Relaxed structures: SrAl2HfO6

In SrAl2HfO6, every Hf atom was replaced by Ti, Zr, Nb or Sn. Each began in the structure of SrAl2HfO6, and the atoms and the lattice relaxed within its symmetry.

SrAl2NbO6 (R32), unstable to distortion according to a learned potential, relaxed in PBEsol (VASP):
{"group": "R32", "cell": {"a": 5.234, "c": 12.84}, "sites": [["Al", "6c", 0, 0, 0.2452], ["Nb", "3a", 0, 0, 0], ["O", "9d", 0, 0.3847, 0], ["O", "9e", 0, 0.5511, 0.5], ["Sr", "3b", 0, 0, 0.5]]}
